CsCd4Bi3 (P4/mmm)

This crystal was built from RbMg4Bi3 (P4/mmm) by replacing Mg by Cd, then replacing Rb by Cs.

Method
r2SCAN: meta-GGA DFT (VASP), gave the structure
PBEsol: plane-wave DFT (VASP), relaxed for itself
MACE-MPA-0: machine-learned potential, relaxed for itself
TPSS: meta-GGA DFT (VASP), relaxed for itself

Computing times, on virtual CPUs of a shared Intel Xeon server
Method | k-points | One run
r2SCAN (VASP) | 7×7×3 | 2.9 min on 2 CPUs
PBEsol (VASP) | 7×7×3 | 2.2 min on 1 CPU
TPSS (VASP) | 7×7×3 | 4.4 min on 2 CPUs
r2SCAN-L (VASP) | 7×7×3 | 6.8 min on 12 CPUs
TM (VASP) | 7×7×3 | 80 s on 4 CPUs
HSE06 (VASP) | 8×8×4 | 41 min on 16 CPUs
MACE-MPA-0 | n/a | under 1 s on 1 CPU
One run is the wall time to compute the 8-atom cell from scratch, at fixed geometry with those k-points, plus any analysis of its bands, orbitals and charges, which differs between methods. HSE06 (VASP) takes its exact exchange from every second k-point along each axis.

A machine-learned potential finds that this structure, once disturbed, distorts and gains at least 7 meV per atom. Optical values are for the mean permittivity over polarisations, from direct transitions, broadened by 0.1 eV or more, and lack excitons, local fields and phonons. They have a k-mesh of their own (12×12×6), which can leave them a few per cent off. Free electrons have Gaussian fillings of 0.2 eV here, and an assumed damping of 0.1 eV. In tests on known metals, the reflectance of orange or red light was typically 5 points off, but up to 30 in coloured ones such as copper and gold. In tests on known crystals, the index and extinction at 193 nm were typically 0.1 off, and at times 0.6.

Structure
The crystal is tetragonal (P4/mmm). Its primitive cell in fractional coordinates:
a, b, c = 4.853, 4.853, 11.651 Å; α, β, γ = 90°, 90°, 90°
Cd 0 0.5 0.3348
Cd 0 0.5 0.6652
Cd 0.5 0 0.3348
Cd 0.5 0 0.6652
Cs 0 0 0
Bi 0 0 0.5
Bi 0.5 0.5 0.1884
Bi 0.5 0.5 0.8116

Properties
Property | Method and value
Formation energy (eV/atom) | r2SCAN gives −0.193, PBEsol gives −0.101, MACE-MPA-0 gives −0.132, TPSS gives −0.081
Volume per atom (Å³) | r2SCAN gives 34.30, PBEsol gives 32.39, MACE-MPA-0 gives 35.20, TPSS gives 34.35
Reflectance at 589 nm (%) | r2SCAN gives 48.8, PBEsol gives 54.4, TPSS gives 52.6
Refractive index at 589 nm | r2SCAN gives 3.99, PBEsol gives 3.65, TPSS gives 3.84
Extinction coefficient at 193 nm | r2SCAN gives 1.72, PBEsol gives 1.62, TPSS gives 1.60
Bulk modulus (GPa) | PBEsol gives 28, MACE-MPA-0 gives 14

It has no band gap in r2SCAN. It has none in HSE06 either.

Stability
At 0 K, MACE-MPA-0 finds a vibration that is very soft or unstable.